Relaxed structures: KNaSn2Cl6

One point defect at a time was put into KNaSn2Cl6: Cl vacancy (site 2 of 2); K vacancy; Sn vacancy (6-fold site). The perfect cell has 40 atoms. Its lattice was held, and the atoms relaxed.

KNaSn2Cl6 (R3), relaxed in PBEsol:
{"group": "R3", "cell": {"a": 7.467, "c": 18.702}, "sites": [["Cl", "9b", 0.035, 0.7465, 0.3778], ["Cl", "9b", 0.0498, 0.375, 0.5454], ["K", "3a", 0, 0, 0.0031], ["Na", "3a", 0, 0, 0.4878], ["Sn", "3a", 0, 0, 0.2867], ["Sn", "3a", 0, 0, 0.7929]]}

A neutral Cl vacancy (site 2 of 2) in KNaSn2Cl6 (R3), 40-atom cell, relaxed in PBEsol:
39
Lattice="0 8.6216 6.234 -7.4665 -4.3108 6.234 7.4665 -4.3108 6.234" pbc="T T T"
Na 0.043 4.334 3.266
Na -3.715 -2.233 3.368
Na 3.571 -2.166 3.474
Sn -0.093 -0.068 3.887
Cl 1.336 -1.712 5.336
Cl 0.935 2.462 5.362
Cl -2.509 -0.755 5.482
K -3.604 2.001 6.13
K 0.172 -4.343 6.361
Sn 0.032 4.331 7.016
Sn -3.86 -2.297 7.17
Sn 3.712 -1.836 7.301
Cl 6.15 -2.18 8.243
Cl -4.854 -0.077 8.28
Cl -5.516 -4.455 8.444
Cl 2.724 4.09 8.447
Cl -1.521 2.022 8.465
Cl -1.178 6.736 8.504
Cl -1.052 -2.516 8.739
Cl 2.17 -4.256 8.817
Na -0.118 -0.046 9.657
Sn -3.579 2.192 10.13
Sn 3.749 2.21 10.053
Sn 0.027 -4.338 10.335
Cl 1.397 1.802 11.217
Cl -2.689 4.296 11.408
Cl 5.473 0.179 11.53
Cl 1.727 -6.59 11.588
Cl -2.759 -4.718 11.602
Cl 0.982 -1.717 11.618
Cl -6.295 1.7 11.584
Cl -1.871 0.461 11.764
Cl 4.019 4.596 11.867
K 7.068 4.255 12.324
K -3.574 -1.929 12.392
Sn 0.215 0.043 13.408
Cl -1.163 -1.901 14.591
Cl 2.875 -0.337 14.641
Cl -1.046 2.447 15.006

A neutral K vacancy in KNaSn2Cl6 (R3), 40-atom cell, relaxed in PBEsol:
{"group": "R3", "cell": {"a": 14.933, "c": 18.702}, "sites": [["Cl", "9b", 0.0191, 0.3414, 0.2128], ["Cl", "9b", 0.0249, 0.827, 0.2162], ["Cl", "9b", 0.0348, 0.6797, 0.7126], ["Cl", "9b", 0.0454, 0.1662, 0.7136], ["Cl", "9b", 0.1404, 0.4457, 0.7117], ["Cl", "9b", 0.1457, 0.018, 0.3753], ["Cl", "9b", 0.17, 0.6914, 0.2081], ["Cl", "9b", 0.1703, 0.1393, 0.8698], ["K", "9b", 0.1662, 0.3429, 0.3406], ["Na", "3a", 0, 0, 0.4844], ["Na", "9b", 0.0017, 0.5065, 0.4889], ["Sn", "3a", 0, 0, 0.285], ["Sn", "3a", 0, 0, 0.7958], ["Sn", "9b", 0.0004, 0.4992, 0.7929], ["Sn", "9b", 0.1643, 0.8293, 0.6212]]}

A neutral Sn vacancy (6-fold site) in KNaSn2Cl6 (R3), 40-atom cell, relaxed in PBEsol:
39
Lattice="0 8.6216 6.234 -7.4665 -4.3108 6.234 7.4665 -4.3108 6.234" pbc="T T T"
K 0.067 0.213 1.061
Na -3.898 -2.327 3.447
Na 3.868 -1.886 3.481
Cl -2.298 -0.876 5.063
Cl 1.869 -1.755 5.347
Cl 0.63 2.718 5.524
K -0.083 -3.996 5.939
Sn 3.722 -2.293 7.12
Sn -3.603 -2.081 7.138
Sn -0.016 4.37 7.149
Cl -1.222 -2.346 8.34
Cl 2.112 -4.647 8.354
Cl 2.647 0.335 8.442
Cl -1.262 2.558 8.361
Cl 2.106 4.034 8.491
Cl -5.042 0.414 8.677
Cl -0.76 5.985 8.758
Cl -4.726 -3.807 8.941
Cl 5.94 -2.135 8.973
Na 0.083 -0.124 9.423
Na 7.22 0.144 9.445
Sn 0.085 -4.579 10.073
Sn -3.863 2.199 10.11
Sn 3.61 2.18 10.05
Cl -2.026 -0.019 11.375
Cl 1.01 1.768 11.442
Cl 1.394 -6.432 11.453
Cl 1.121 -1.793 11.476
K 4.26 -2.35 11.593
Cl 4.664 4.49 11.633
K -3.9 -2.57 11.816
Cl -2.181 -5.027 11.885
Cl 5.463 0.548 11.921
Cl -3.164 4.417 11.862
Cl -6.246 1.804 12.066
Sn -0.003 -0.039 13.081
Cl -1.816 -2.056 14.649
Cl 2.694 -0.349 14.728
Cl -1.132 2.417 14.66
